Li14Cu2O9 (P-3)

Li14Cu2O9 was built from Li14Mn2O9 (P-3) by replacing Mn by Cu.

Method
r2SCAN: meta-GGA DFT (our DFT code), gave the structure
PBEsol: plane-wave DFT (our DFT code), relaxed for itself
PET-OMat-S: machine-learned potential, relaxed for itself
N12: plane-wave DFT (VASP), at the r2SCAN geometry

Computing times, on virtual CPUs of a shared AMD EPYC server
Method | k-points | One run
r2SCAN (our DFT code) | 7×7×4 | 2.3 min on 1 CPU
r2SCAN (VASP) | 7×7×4 | not given
PBEsol (our DFT code) | 7×7×4 | 63 s on 1 CPU
N12 (VASP) | 7×7×4 | not given
r2SCAN (our DFT code, second run) | 7×7×4 | 62 s on 1 CPU
HSE12s (our DFT code) | 7×7×4 | 73 s on 16 CPUs
HSE06 (our DFT code) | 7×7×4 | 68 s on 16 CPUs
PET-OMat-S | n/a | under 1 s on 1 CPU
PBEsol+DMFT (w2dynamics) | 8×8×4 | not given
One run is the wall time to compute the 25-atom cell from scratch, at fixed geometry with those k-points, plus any analysis of its bands, orbitals and charges, which differs between methods. DMFT's k-points and times are for primitive cells, which can have fewer atoms, and one run covers its bands and all the iterations of its loop.

r2SCAN tends to overstate a metal's moments. N12 is a nonseparable gradient functional of the Minnesota family, fitted to molecules and solids. The density of states is a broadened average over interpolated bands, and can be 20% or more from the value at the Fermi level itself. Bulk Li14Cu2O9 was computed with parallel spins. At its relaxed geometry under PBEsol, one antiparallel start ends about 25 meV per magnetic atom higher, and no other order was tried.

Structure
The crystal is trigonal, P-3 (No. 147), with a = 5.686 Å, c = 7.975 Å. Its sites are Li 2c (0, 0, 0.255), 6g (0.3567, 0.0440, 0.093), 6g (0.0531, 0.3696, 0.588); O 1a (0, 0, 0), 2d (1/3, 2/3, 0.009), 6g (0.0268, 0.3345, 0.342); Cu 2d (1/3, 2/3, 0.254).

Properties
Property | r2SCAN | PBEsol | PET-OMat-S | N12
Formation energy (eV/atom) | −1.713 | −1.607 | n/a | n/a
Spin moment per atom (μB) | 0.08 | 0.08 | n/a | 0.08
Volume per atom (Å³) | 8.93 | 8.93 | 9.21 | n/a
Bulk modulus (GPa) | n/a | n/a | 83 | n/a
Density of states within 0.4 eV of E_F (states/eV per atom) | 0.29 | 0.39 | n/a | 0.40

It has no band gap in r2SCAN, and the states at the Fermi level are mainly Cu d and O p. In VASP, r2SCAN gives a density of states within 0.4 eV of E_F of 0.33 states/eV per atom. Dynamical mean-field theory (PBEsol+DMFT in w2dynamics; U = 9.4 eV and J = 0.98 eV on Cu d; a static U of 8 eV on O p) describes the paramagnet at 600 K. Such results depend on U and J, and a gap is typically 0.6 eV off. The paramagnet is an insulator, whose states are 37% Cu d just below the gap and 91% just above. It has a gap of about 4.2 eV and unscreened d moments of up to 0.9 μB.

Stability
At 0 K, PET-OMat-S finds no imaginary vibration at the zone centre.